Relaxed structures: Cu2ZnSnS4

The crystal structure of Cu2ZnSnS4 was changed from I-4 to Pmn21 or I-42m. The composition was held, and the atoms and the lattice relaxed within each structure's symmetry.

Cu2ZnSnS4 (I-4), relaxed in PBE (VASP):
{"group": "I-4", "cell": {"a": 5.47, "c": 10.937}, "sites": [["Cu", "2a", 0, 0, 0], ["Cu", "2d", 0, 0.5, 0.75], ["S", "8g", 0.2343, 0.758, 0.8708], ["Sn", "2b", 0, 0, 0.5], ["Zn", "2c", 0, 0.5, 0.25]]}

Cu2ZnSnS4 (Pmn21), relaxed in PBE (VASP):
{"group": "Pmn2_1", "cell": {"a": 7.693, "b": 6.686, "c": 6.363}, "sites": [["Cu", "4b", 0.2494, 0.6684, 0.9971], ["S", "2a", 0, 0.1835, 0.6286], ["S", "2a", 0, 0.8279, 0.1122], ["S", "4b", 0.243, 0.3451, 0.1339], ["Sn", "2a", 0, 0.8364, 0.5009], ["Zn", "2a", 0, 0.1653, 0.0014]]}
